Orthorhombic Sn3Cd3Se3TeS2 from first principles

This crystal was modelled from SnGeSeTe (Amm2; itself made from GeTe by substitution) by replacing 66.7% of the Te by S in an ordered pattern, then replacing Ge by Cd.

Method
The geometry is from PBEsol (VASP, 500 eV cutoff) under symmetry constraints. Values from the machine-learned potential MACE-MPA-0 follow a separate relaxation.

Computing times, on virtual CPUs of a shared server
Method | k-points | One run
PBEsol (VASP) | 5×6×6 | 3.7 min on 6 CPUs
MACE-MPA-0 | n/a | under 1 s on 1 CPU
One run is the wall time to compute the 12-atom cell from scratch, at fixed geometry with those k-points, plus any analysis of its bands, orbitals and charges, which differs between methods.

A machine-learned potential finds that this structure, once disturbed, distorts and gains at least 11 meV per atom. The density of states is a broadened average over interpolated bands, and can be 20% or more from the value at the Fermi level itself. The formation energy's elemental references include the S8 molecule.

Structure
data_Sn3Cd3Se3TeS2
_symmetry_space_group_name_H-M 'Amm2'
_symmetry_Int_Tables_number 38
_cell_length_a 5.837
_cell_length_b 5.801
_cell_length_c 17.222
_cell_angle_alpha 90
_cell_angle_beta 90
_cell_angle_gamma 90
loop_
_atom_site_label
_atom_site_fract_x
_atom_site_fract_y
_atom_site_fract_z
Cd1 0 0 0.006
Cd2 0 0 0.3304
Cd3 0.5 0 0.841
Se1 0.5 0 0.6735
Se2 0 0 0.1648
Se3 0 0 0.4952
Sn1 0 0 0.6605
Sn2 0.5 0 0.4907
Sn3 0.5 0 0.1698
S1 0.5 0 0.3315
S2 0.5 0 0.9976
Te1 0 0 0.839

Stability
At 0 K, MACE-MPA-0 finds it unstable, with imaginary vibration at the zone centre (down to 70i cm⁻¹).

Properties
Formation energy (eV/atom): PBEsol gives −0.411, MACE-MPA-0 gives −0.411
Volume per atom (Å³): PBEsol gives 24.30, MACE-MPA-0 gives 25.73
Density of states within 0.4 eV of E_F (states/eV per atom): PBEsol gives 0.16

It has no band gap in PBEsol.